Relaxed structures: In4GaP4As

Films of In4GaP4As with (010) faces were cut to different thicknesses. Each has the bulk's composition, and bare surfaces. Indices refer to the conventional cell of the ordered crystal (Imm2). On the tetragonal axes of the simpler crystal in which P and As aren't told apart, (010) is of the type {100}. The in-plane lattice was held at the bulk's, and all atoms relaxed.

In4GaP4As (Imm2), relaxed in PBEsol:
{"group": "Imm2", "cell": {"a": 4.119, "b": 4.12, "c": 29.216}, "sites": [["As", "2a", 0, 0, 0.747], ["Ga", "2b", 0, 0.5, 0.5985], ["In", "2b", 0, 0.5, 0.0044], ["In", "2b", 0, 0.5, 0.1928], ["In", "2b", 0, 0.5, 0.4029], ["In", "2b", 0, 0.5, 0.8013], ["P", "2a", 0, 0, 0.1417], ["P", "2a", 0, 0, 0.3521], ["P", "2a", 0, 0, 0.5555], ["P", "2a", 0, 0, 0.9537]]}

The (010) surface of In4GaP4As (Imm2), 4.1 Å film, relaxed in PBEsol:
20
Lattice="29.2159 0 0 0 4.1195 0 0 0 15.0601" pbc="T T F"
As 7.491 0 5.815
P 1.687 0 6.295
P 19.337 0 6.318
P 13.231 0 6.375
P 25.075 0 6.516
In 8.611 2.06 6.905
In 2.732 2.06 7.27
In 14.292 2.06 7.313
Ga 26.014 2.06 7.308
In 20.306 2.06 7.386
In 5.698 0 7.674
In 28.9 0 7.747
Ga 11.406 0 7.752
In 17.34 0 7.79
In 23.219 0 8.155
P 10.467 2.06 8.544
P 4.729 2.06 8.742
P 27.839 2.06 8.685
P 16.295 2.06 8.766
As 22.099 2.06 9.245

The (010) surface of In4GaP4As (Imm2), 6.2 Å film, relaxed in PBEsol:
30
Lattice="29.2159 0 0 0 4.1195 0 0 0 17.1201" pbc="T T F"
As 7.31 0 6.148
P 1.384 0 6.255
P 18.888 0 6.255
P 25.107 0 6.31
P 12.914 0 6.383
In 2.685 2.06 6.848
In 8.703 2.06 6.832
In 20.2 2.06 6.819
In 14.249 2.06 6.873
Ga 26.17 2.06 6.926
In 0.193 0 8.56
In 6.12 0 8.56
Ga 11.898 0 8.56
In 17.696 0 8.56
In 23.828 0 8.56
P 4.576 2.06 8.56
P 10.576 2.06 8.56
P 16.165 2.06 8.56
As 22.183 2.06 8.56
P 27.873 2.06 8.56
In 14.249 2.06 10.247
Ga 26.17 2.06 10.194
In 2.685 2.06 10.272
In 8.703 2.06 10.288
In 20.2 2.06 10.301
P 12.914 0 10.737
P 25.107 0 10.81
P 1.384 0 10.865
P 18.888 0 10.865
As 7.31 0 10.972

The (010) surface of In4GaP4As (Imm2), 8.2 Å film, relaxed in PBEsol:
40
Lattice="29.2159 0 0 0 4.1195 0 0 0 19.1802" pbc="T T F"
As 7.345 0 6.152
P 18.884 0 6.153
P 1.366 0 6.278
P 25.161 0 6.262
P 12.896 0 6.419
In 20.137 2.06 6.844
In 2.594 2.06 7.025
In 8.65 2.06 7.015
In 14.179 2.06 7.037
Ga 26.137 2.06 7.012
In 5.988 0 8.417
In 17.628 0 8.372
In 23.696 0 8.351
In 0.046 0 8.457
Ga 11.805 0 8.51
As 22.099 2.06 8.536
P 16.143 2.06 8.591
P 4.496 2.06 8.665
P 10.53 2.06 8.676
P 27.771 2.06 8.68
P 13.163 0 10.501
P 19.104 0 10.515
P 25.138 0 10.504
P 1.535 0 10.589
As 7.492 0 10.644
In 14.654 2.06 10.723
Ga 26.413 2.06 10.67
In 3.02 2.06 10.808
In 9.088 2.06 10.829
In 20.596 2.06 10.763
In 28.787 0 12.143
Ga 11.529 0 12.168
In 17.202 0 12.156
In 23.258 0 12.165
In 5.529 0 12.337
P 27.504 2.06 12.761
P 10.553 2.06 12.918
P 15.974 2.06 12.902
P 4.276 2.06 13.028
As 21.953 2.06 13.028
